Relaxed structures: CrRh4CuGa2

In CrRh4CuGa2, one Ga atom in 8 (site 2 of 2) was replaced by Ge or Pb. All runs used one cell of 32 atoms, in which the atoms and the lattice relaxed.

CrRh4CuGa2 (P4/mmm), spin-polarized, relaxed in PBEsol:
{"group": "P4/mmm", "cell": {"a": 4.176, "c": 5.996}, "sites": [["Cr", "1a", 0, 0, 0], ["Cu", "1d", 0.5, 0.5, 0.5], ["Ga", "1b", 0, 0, 0.5], ["Ga", "1c", 0.5, 0.5, 0], ["Rh", "4i", 0, 0.5, 0.2486]]}

Ge substituting for Ga (site 2 of 2) in CrRh4CuGa2 (P4/mmm), 1 in 8, spin-polarized, relaxed in PBEsol:
{"group": "I4/mmm", "cell": {"a": 5.897, "c": 24.076}, "sites": [["Cr", "4c", 0, 0.5, 0], ["Cr", "4d", 0, 0.5, 0.25], ["Cu", "4e", 0, 0, 0.1261], ["Cu", "4e", 0, 0, 0.3758], ["Ga", "2b", 0, 0, 0.5], ["Ga", "4e", 0, 0, 0.2495], ["Ga", "8g", 0, 0.5, 0.1252], ["Ge", "2a", 0, 0, 0], ["Rh", "16m", 0.2482, 0.2482, 0.0617], ["Rh", "16m", 0.249, 0.249, 0.3122]]}

Ge substituting for Ga (site 2 of 2) in CrRh4CuGa2 (P4/mmm), 1 in 8, spin-polarized, relaxed in r2SCAN:
{"group": "I4/mmm", "cell": {"a": 5.938, "c": 24.1}, "sites": [["Cr", "4c", 0, 0.5, 0], ["Cr", "4d", 0, 0.5, 0.25], ["Cu", "4e", 0, 0, 0.1262], ["Cu", "4e", 0, 0, 0.3758], ["Ga", "2b", 0, 0, 0.5], ["Ga", "4e", 0, 0, 0.2495], ["Ga", "8g", 0, 0.5, 0.1252], ["Ge", "2a", 0, 0, 0], ["Rh", "16m", 0.248, 0.248, 0.0619], ["Rh", "16m", 0.249, 0.249, 0.3124]]}

Pb substituting for Ga (site 2 of 2) in CrRh4CuGa2 (P4/mmm), 1 in 8, spin-polarized, relaxed in PBEsol:
{"group": "I4/mmm", "cell": {"a": 5.944, "c": 24.192}, "sites": [["Cr", "4c", 0, 0.5, 0], ["Cr", "4d", 0, 0.5, 0.25], ["Cu", "4e", 0, 0, 0.1256], ["Cu", "4e", 0, 0, 0.371], ["Ga", "2b", 0, 0, 0.5], ["Ga", "4e", 0, 0, 0.2509], ["Ga", "8g", 0, 0.5, 0.1267], ["Pb", "2a", 0, 0, 0], ["Rh", "16m", 0.2416, 0.2416, 0.4348], ["Rh", "16m", 0.2481, 0.2481, 0.1888]]}

Pb substituting for Ga (site 2 of 2) in CrRh4CuGa2 (P4/mmm), 1 in 8, spin-polarized, relaxed in r2SCAN:
{"group": "I4/mmm", "cell": {"a": 5.989, "c": 24.221}, "sites": [["Cr", "4c", 0, 0.5, 0], ["Cr", "4d", 0, 0.5, 0.25], ["Cu", "4e", 0, 0, 0.1258], ["Cu", "4e", 0, 0, 0.3709], ["Ga", "2b", 0, 0, 0.5], ["Ga", "4e", 0, 0, 0.2508], ["Ga", "8g", 0, 0.5, 0.1267], ["Pb", "2a", 0, 0, 0], ["Rh", "16m", 0.2417, 0.2417, 0.4344], ["Rh", "16m", 0.2484, 0.2484, 0.1887]]}
